Relaxed structures: LaMoN3

Biaxial strain was applied to LaMoN3 in the (001) plane. Positive strain is tensile. Indices refer to the conventional cell of the ordered crystal (P21/m). The atoms and the rest of the lattice relaxed, so that the only stress is the imposed one.

LaMoN3 (P21/m), relaxed in GAM (VASP):
{"group": "P2_1/m", "cell": {"a": 5.843, "b": 3.913, "c": 7.983, "beta": 108.84}, "sites": [["La", "2e", 0.2425, 0.75, 0.1914], ["Mo", "2e", 0.1452, 0.75, 0.6699], ["N", "2e", 0.02, 0.25, 0.6094], ["N", "2e", 0.0421, 0.75, 0.8639], ["N", "2e", 0.4614, 0.75, 0.7355]]}

LaMoN3 (P21/m), -2% biaxial strain in the (001) plane, relaxed in HSE06 (VASP):
{"group": "P2_1/m", "cell": {"a": 5.67, "b": 3.798, "c": 8.004, "beta": 107.42}, "sites": [["La", "2e", 0.2424, 0.75, 0.185], ["Mo", "2e", 0.1437, 0.75, 0.6654], ["N", "2e", 0.0147, 0.25, 0.6079], ["N", "2e", 0.0487, 0.75, 0.8648], ["N", "2e", 0.4668, 0.75, 0.7257]]}

LaMoN3 (P21/m), -2% biaxial strain in the (001) plane, relaxed in PBEsol (VASP):
{"group": "P2_1/m", "cell": {"a": 5.645, "b": 3.781, "c": 7.983, "beta": 107.13}, "sites": [["La", "2e", 0.2444, 0.75, 0.1829], ["Mo", "2e", 0.1426, 0.75, 0.6656], ["N", "2e", 0.0126, 0.25, 0.6088], ["N", "2e", 0.0448, 0.75, 0.8666], ["N", "2e", 0.4703, 0.75, 0.729]]}

LaMoN3 (P21/m), -2% biaxial strain in the (001) plane, relaxed in r2SCAN (VASP):
{"group": "P2_1/m", "cell": {"a": 5.698, "b": 3.812, "c": 8.025, "beta": 107.42}, "sites": [["La", "2e", 0.2438, 0.75, 0.185], ["Mo", "2e", 0.1448, 0.75, 0.6657], ["N", "2e", 0.0162, 0.25, 0.6082], ["N", "2e", 0.0492, 0.75, 0.8658], ["N", "2e", 0.4698, 0.75, 0.7258]]}

LaMoN3 (P21/m), -2% biaxial strain in the (001) plane, relaxed in GAM (VASP):
{"group": "P2_1/m", "cell": {"a": 5.727, "b": 3.836, "c": 8.118, "beta": 107.51}, "sites": [["La", "2e", 0.2414, 0.75, 0.1872], ["Mo", "2e", 0.1465, 0.75, 0.6681], ["N", "2e", 0.0144, 0.25, 0.6083], ["N", "2e", 0.0507, 0.75, 0.8642], ["N", "2e", 0.4661, 0.75, 0.7283]]}

LaMoN3 (P21/m), -1% biaxial strain in the (001) plane, relaxed in HSE06 (VASP):
{"group": "P2_1/m", "cell": {"a": 5.727, "b": 3.837, "c": 7.936, "beta": 108.18}, "sites": [["La", "2e", 0.243, 0.75, 0.1876], ["Mo", "2e", 0.1432, 0.75, 0.6667], ["N", "2e", 0.0185, 0.25, 0.6087], ["N", "2e", 0.044, 0.75, 0.8647], ["N", "2e", 0.4648, 0.75, 0.7304]]}

LaMoN3 (P21/m), -1% biaxial strain in the (001) plane, relaxed in PBEsol (VASP):
{"group": "P2_1/m", "cell": {"a": 5.702, "b": 3.82, "c": 7.912, "beta": 107.94}, "sites": [["La", "2e", 0.2455, 0.75, 0.1856], ["Mo", "2e", 0.1419, 0.75, 0.6671], ["N", "2e", 0.0165, 0.25, 0.6096], ["N", "2e", 0.0394, 0.75, 0.8664], ["N", "2e", 0.4681, 0.75, 0.7347]]}

LaMoN3 (P21/m), -1% biaxial strain in the (001) plane, relaxed in r2SCAN (VASP):
{"group": "P2_1/m", "cell": {"a": 5.756, "b": 3.851, "c": 7.956, "beta": 108.25}, "sites": [["La", "2e", 0.2448, 0.75, 0.1878], ["Mo", "2e", 0.144, 0.75, 0.6671], ["N", "2e", 0.0199, 0.25, 0.609], ["N", "2e", 0.0441, 0.75, 0.8656], ["N", "2e", 0.4676, 0.75, 0.7312]]}

LaMoN3 (P21/m), -1% biaxial strain in the (001) plane, relaxed in GAM (VASP):
{"group": "P2_1/m", "cell": {"a": 5.785, "b": 3.875, "c": 8.048, "beta": 108.24}, "sites": [["La", "2e", 0.2414, 0.75, 0.19], ["Mo", "2e", 0.1469, 0.75, 0.6691], ["N", "2e", 0.0186, 0.25, 0.6087], ["N", "2e", 0.0479, 0.75, 0.8643], ["N", "2e", 0.465, 0.75, 0.7316]]}

LaMoN3 (P21/m), +1% biaxial strain in the (001) plane, relaxed in HSE06 (VASP):
{"group": "P2_1/m", "cell": {"a": 5.843, "b": 3.914, "c": 7.809, "beta": 109.59}, "sites": [["La", "2e", 0.2428, 0.75, 0.1925], ["Mo", "2e", 0.1428, 0.75, 0.6682], ["N", "2e", 0.026, 0.25, 0.6106], ["N", "2e", 0.037, 0.75, 0.8642], ["N", "2e", 0.4611, 0.75, 0.7358]]}

LaMoN3 (P21/m), +1% biaxial strain in the (001) plane, relaxed in PBEsol (VASP):
{"group": "P2_1/m", "cell": {"a": 5.818, "b": 3.897, "c": 7.784, "beta": 109.61}, "sites": [["La", "2e", 0.2456, 0.75, 0.1917], ["Mo", "2e", 0.1422, 0.75, 0.6691], ["N", "2e", 0.0256, 0.25, 0.6118], ["N", "2e", 0.0333, 0.75, 0.8659], ["N", "2e", 0.4658, 0.75, 0.7406]]}

LaMoN3 (P21/m), +1% biaxial strain in the (001) plane, relaxed in r2SCAN (VASP):
{"group": "P2_1/m", "cell": {"a": 5.873, "b": 3.929, "c": 7.824, "beta": 109.82}, "sites": [["La", "2e", 0.2449, 0.75, 0.1937], ["Mo", "2e", 0.1443, 0.75, 0.6689], ["N", "2e", 0.0285, 0.25, 0.611], ["N", "2e", 0.0385, 0.75, 0.8654], ["N", "2e", 0.4651, 0.75, 0.7364]]}

LaMoN3 (P21/m), +1% biaxial strain in the (001) plane, relaxed in GAM (VASP):
{"group": "P2_1/m", "cell": {"a": 5.902, "b": 3.953, "c": 7.918, "beta": 109.4}, "sites": [["La", "2e", 0.2424, 0.75, 0.1932], ["Mo", "2e", 0.1448, 0.75, 0.6703], ["N", "2e", 0.0225, 0.25, 0.6102], ["N", "2e", 0.0389, 0.75, 0.8638], ["N", "2e", 0.4592, 0.75, 0.7374]]}

LaMoN3 (P21/m), +2% biaxial strain in the (001) plane, relaxed in HSE06 (VASP):
{"group": "P2_1/m", "cell": {"a": 5.901, "b": 3.953, "c": 7.752, "beta": 110.26}, "sites": [["La", "2e", 0.242, 0.75, 0.1949], ["Mo", "2e", 0.1426, 0.75, 0.6684], ["N", "2e", 0.0293, 0.25, 0.6117], ["N", "2e", 0.0345, 0.75, 0.8639], ["N", "2e", 0.4591, 0.75, 0.7366]]}

LaMoN3 (P21/m), +2% biaxial strain in the (001) plane, relaxed in PBEsol (VASP):
{"group": "P2_1/m", "cell": {"a": 5.876, "b": 3.936, "c": 7.726, "beta": 110.4}, "sites": [["La", "2e", 0.2448, 0.75, 0.1948], ["Mo", "2e", 0.1427, 0.75, 0.6694], ["N", "2e", 0.03, 0.25, 0.6131], ["N", "2e", 0.0317, 0.75, 0.8657], ["N", "2e", 0.4648, 0.75, 0.7412]]}

LaMoN3 (P21/m), +2% biaxial strain in the (001) plane, relaxed in r2SCAN (VASP):
{"group": "P2_1/m", "cell": {"a": 5.931, "b": 3.968, "c": 7.764, "beta": 110.56}, "sites": [["La", "2e", 0.2444, 0.75, 0.1965], ["Mo", "2e", 0.1444, 0.75, 0.6692], ["N", "2e", 0.0324, 0.25, 0.6122], ["N", "2e", 0.0364, 0.75, 0.8651], ["N", "2e", 0.4637, 0.75, 0.7371]]}

LaMoN3 (P21/m), +2% biaxial strain in the (001) plane, relaxed in GAM (VASP):
{"group": "P2_1/m", "cell": {"a": 5.96, "b": 3.992, "c": 7.859, "beta": 109.95}, "sites": [["La", "2e", 0.2418, 0.75, 0.1946], ["Mo", "2e", 0.1443, 0.75, 0.6705], ["N", "2e", 0.0244, 0.25, 0.6111], ["N", "2e", 0.036, 0.75, 0.8636], ["N", "2e", 0.4566, 0.75, 0.7386]]}

LaMoN3 (P21/m), +2% biaxial strain in the (001) plane, other dimensions held, relaxed in HSE06 (VASP):
{"group": "P2_1/m", "cell": {"a": 5.901, "b": 3.953, "c": 7.89, "beta": 109.29}, "sites": [["La", "2e", 0.2393, 0.75, 0.1896], ["Mo", "2e", 0.1388, 0.75, 0.667], ["N", "2e", 0.0216, 0.25, 0.6102], ["N", "2e", 0.0306, 0.75, 0.8617], ["N", "2e", 0.4531, 0.75, 0.7368]]}

LaMoN3 (P21/m), +2% biaxial strain in the (001) plane, other dimensions held, relaxed in PBEsol (VASP):
{"group": "P2_1/m", "cell": {"a": 5.875, "b": 3.936, "c": 7.862, "beta": 109.12}, "sites": [["La", "2e", 0.2428, 0.75, 0.1881], ["Mo", "2e", 0.1383, 0.75, 0.6679], ["N", "2e", 0.0214, 0.25, 0.6113], ["N", "2e", 0.0269, 0.75, 0.8635], ["N", "2e", 0.4579, 0.75, 0.7416]]}

LaMoN3 (P21/m), +2% biaxial strain in the (001) plane, other dimensions held, relaxed in r2SCAN (VASP):
{"group": "P2_1/m", "cell": {"a": 5.931, "b": 3.968, "c": 7.904, "beta": 109.39}, "sites": [["La", "2e", 0.2423, 0.75, 0.1901], ["Mo", "2e", 0.14, 0.75, 0.6678], ["N", "2e", 0.0235, 0.25, 0.6106], ["N", "2e", 0.0311, 0.75, 0.8627], ["N", "2e", 0.4569, 0.75, 0.7381]]}

LaMoN3 (P21/m), +2% biaxial strain in the (001) plane, other dimensions held, relaxed in GAM (VASP):
{"group": "P2_1/m", "cell": {"a": 5.96, "b": 3.992, "c": 7.997, "beta": 109.17}, "sites": [["La", "2e", 0.2384, 0.75, 0.1914], ["Mo", "2e", 0.1421, 0.75, 0.6693], ["N", "2e", 0.0189, 0.25, 0.61], ["N", "2e", 0.034, 0.75, 0.8615], ["N", "2e", 0.4524, 0.75, 0.7375]]}
